KNaMnSb (P21/m)

The starting structure is that of NaSb (P21/c), with the Sb on one of its sites replaced by Mn, and the Na on one of its sites replaced by K.

VASP relaxed the atoms and the lattice in PBE, with PBE PAW potentials (Na_pv, K_sv, Mn_pv, Sb), a 520 eV cutoff, Gaussian smearing of 0.1 eV and 4×5×2 k-points along the computed cell's own vectors. The spins are collinear and spin–orbit coupling is left out, so no moment has an orbital part. An atom's moment is the part within a sphere round it, so the atoms' moments needn't add up to the cell's. In a test, such moments on V to Ni lay typically 0.2 to 0.4 μB from measured ordered moments. In a test, a search of spin orders like the one below ended with antiparallel spins for three in four known antiferromagnets, and with parallel ones for seven in eight ferromagnets.

Computing times, on virtual CPUs of a shared Intel Xeon server
Method | k-points | Work | Runs | Total CPU time
PBE (VASP) | 4×5×2 | 1 cell of 16 atoms, relaxed | 10 | 5.5 h
A total includes any relaxation, mostly from another method's geometry, and further runs for band edges, spin states, other properties or references, whose cells and meshes can differ.

The atoms moved far, or the cell changed much in shape, as it relaxed. So its bonds may not be those of the starting structure. The PBE formation energy is against the pure elements, each relaxed by the same method, and has no fitted corrections. In a test on known compounds, such values lay typically 0.05 eV per atom from measured enthalpies, and over 0.18 in one case of ten. It doesn't show whether the crystal is stable against other compounds.

The crystal is monoclinic (P21/m). Its 16-atom cell in JSON:
{"lattice_angstrom": [[6.4547, 0.0, 0.9541], [0.0, 5.5505, 0.0], [-3.8469, 0.0, 13.9001]], "species": ["Na", "Na", "Na", "Na", "K", "K", "K", "K", "Mn", "Mn", "Mn", "Mn", "Sb", "Sb", "Sb", "Sb"], "fractional": [[0.0295, 0.25, 0.1911], [0.9705, 0.75, 0.3089], [0.9705, 0.75, 0.8089], [0.0295, 0.25, 0.6911], [0.7133, 0.75, 0.5245], [0.2867, 0.25, 0.9755], [0.2867, 0.25, 0.4755], [0.7133, 0.75, 0.0245], [0.5, 0.5, 0.25], [0.5, 0.0, 0.25], [0.5, 0.5, 0.75], [0.5, 0.0, 0.75], [0.7649, 0.25, 0.3671], [0.2351, 0.75, 0.1329], [0.2351, 0.75, 0.6329], [0.7649, 0.25, 0.8671]]}

Spin moments in μB, in the same order of atoms:
PBE: 0.00 0.00 0.00 0.00 0.00 0.00 0.00 0.00 3.66 −3.66 −3.66 3.66 0.00 0.00 0.00 0.00

Net spin moment of the 16-atom cell: PBE gives 0.00 μB
Formation energy: PBE gives −0.056 eV/atom
Volume: PBE gives 32.40 Å³ per atom

In PBE the state given has antiparallel spins that cancel, and no gap or one of under 0.1 eV. Its spins started with sizes of 4 μB on Mn. The crystal was first relaxed from a start with parallel spins, and two other patterns of signs were then tried at that geometry. The lower lay 48 meV per atom of Mn below the first state, so it was relaxed in its turn and is the one given. The first had parallel spins, with a net moment of 16.12 μB for this cell. An order that wasn't tried may lie lower. The relaxation kept the symmetry of the atoms and their starting spins. Any distortions of under 0.02 Å were then averaged out. The crystal started in the space group P21/c and ended in P21/m. That change may belong to this one state at 0 K, and need not be seen in a sample.